Computed properties of BaMgGaSn2 (I-4m2)

The starting structure is a calculated one from the Alexandria database (agm005020822).

The geometry is from PBEsol (our DFT code, 420 eV cutoff) under symmetry constraints. Values from the machine-learned potential PET-MAD-S 1.6 follow a separate relaxation.

Computing times, on virtual CPUs of a shared AMD EPYC server
Method | k-points | One run
PBEsol (our DFT code) | 9×9×9 | 56 s on 1 CPU
r2SCAN (our DFT code) | 9×9×9 | 87 s on 1 CPU
SCAN+rVV10 (VASP) | 9×9×9 | not given
HSE06 (our DFT code) | 7×7×7 | 48 s on 6 CPUs
PET-MAD-S 1.6 | n/a | under 1 s on 1 CPU
One run is the wall time to compute the 5-atom cell from scratch, at fixed geometry with those k-points, plus any analysis of its bands, orbitals and charges, which differs between methods.

The plasma energy is the unscreened one, from the bands' slopes on the Fermi surface, which was sampled on a fine grid of its own, and not on the k-mesh. It is not the plasmon's energy, which is shifted by transitions between bands. Among metals that have been measured, Drude fits to optical data mostly come within 10% of such values for simple and noble metals. They are up to about 40% lower for transition metals and their compounds, and lower still for strongly correlated ones. The mean over directions is a root mean square, and can be far from the value in any one direction: here the values in the basal plane and along c differ by a factor of up to 1.6. The resistivity is only the part that phonons cause in a perfect, ordered crystal, by the Boltzmann equation with harmonic phonons and no thermal expansion. In tests, half of 74 compounds measured 1.1 to 2 times r2SCAN's value, or 1.2 to 2.1 times PBEsol's, in part from their defects. A quarter measured more, carbides often several times as much, and a few about a third less than was computed. The mean over directions is the inverse of the mean conductivity, and is near a polycrystal's value.

The crystal is tetragonal (I-4m2). Its primitive cell in POSCAR format:
BaMgGaSn2
1.0
-4.6764 0 0
0 4.6764 0
2.3382 -2.3382 -6.3396
Mg Ga Sn Ba
1 1 2 1
Direct
0.25 0.75 0.5
0.75 0.25 0.5
0.6184 0.6184 0.2367
0.3816 0.3816 0.7633
0 0 0

At 0 K, PBEsol finds no imaginary vibration in a supercell of 135 atoms, though r2SCAN in our DFT code finds an imaginary vibration in a supercell of 135 atoms, which may only come from too few k-points.

Property | Method and value
Formation energy (eV/atom) | PBEsol gives −0.448, PET-MAD-S 1.6 gives −0.490
Volume per atom (Å³) | PBEsol gives 27.73, PET-MAD-S 1.6 gives 28.57
Resistivity from phonons at 300 K (mean over directions), in μΩ cm | PBEsol gives 54.6
Drude plasma energy (mean over directions), in eV | PBEsol gives 4.13

It has no band gap in PBEsol. It has none in HSE06 either.